Relaxed structures: Zr2GeSiO8

In Zr2GeSiO8, every Zr atom was replaced by Sn or Hf. Each began in the structure of Zr2GeSiO8, and the atoms and the lattice relaxed within its symmetry.

Sn2GeSiO8 (I-4), relaxed in LDA (GPAW):
{"group": "I-4", "cell": {"a": 4.721, "c": 10.539}, "sites": [["Ge", "2c", 0, 0.5, 0.25], ["O", "8g", 0.1776, 0.7776, 0.3319], ["O", "8g", 0.1779, 0.2488, 0.9209], ["Si", "2a", 0, 0, 0], ["Sn", "2b", 0, 0, 0.5], ["Sn", "2d", 0, 0.5, 0.75]]}

Hf2GeSiO8 (I-4), relaxed in LDA (GPAW) (doubtful):
{"group": "I-4", "cell": {"a": 4.76, "c": 10.333}, "sites": [["Ge", "2c", 0, 0.5, 0.25], ["Hf", "2b", 0, 0, 0.5], ["Hf", "2d", 0, 0.5, 0.75], ["O", "8g", 0.1674, 0.2528, 0.9198], ["O", "8g", 0.1698, 0.7775, 0.333], ["Si", "2a", 0, 0, 0]]}
